Computed properties of In4GaAs3N8 (P3m1)

This crystal was modelled from In4GaAl3N8 (P3m1; itself made from AlN by substitution) by replacing Al by As.

How was it computed?
Structure relaxed by r2SCAN in the program VASP. Relaxed separately: the machine-learned potential PET-OMAD-S.

Computing times, on virtual CPUs of a shared Intel Xeon server
Method | k-points | One run
r2SCAN (VASP) | 10×10×2 | 3.4 min on 4 CPUs
PET-OMAD-S | n/a | under 1 s on 1 CPU
One run is the wall time to compute the 16-atom cell from scratch, at fixed geometry with those k-points, plus any analysis of its bands, orbitals and charges, which differs between methods.

A machine-learned potential finds that this structure, once disturbed, distorts and gains at least 104 meV per atom. The density of states is a broadened average over interpolated bands, and can be 20% or more from the value at the Fermi level itself.

Where are the atoms?
The crystal is trigonal (P3m1). Its primitive cell in POSCAR format:
In4GaAs3N8
1.0
3.6026 0 0
-1.8013 3.1199 0
0 0 20.8506
N As Ga In
8 3 1 4
Direct
0.6667 0.3333 0.2311
0.3333 0.6667 0.0879
0.6667 0.3333 0.4707
0.3333 0.6667 0.3337
0.6667 0.3333 0.7245
0.3333 0.6667 0.5887
0.6667 0.3333 0.9748
0.3333 0.6667 0.8647
0.3333 0.6667 0.243
0.6667 0.3333 0.8812
0.3333 0.6667 0.9959
0.3333 0.6667 0.4961
0.6667 0.3333 0.1242
0.6667 0.3333 0.3669
0.6667 0.3333 0.6199
0.3333 0.6667 0.7566

What is known of its stability?
At 0 K, PET-OMAD-S finds it unstable, with imaginary vibration in a supercell of 64 atoms (down to 343i cm⁻¹). In r2SCAN it is unstable against its elements.

What does the calculation predict?
Property | Method and value
Formation energy (eV/atom) | r2SCAN gives 0.263, PET-OMAD-S gives 0.280
Volume per atom (Å³) | r2SCAN gives 14.65, PET-OMAD-S gives 14.45
Bulk modulus (GPa) | PET-OMAD-S gives 124
Density of states within 0.4 eV of E_F (states/eV per atom) | r2SCAN gives 0.11

It has no band gap in r2SCAN.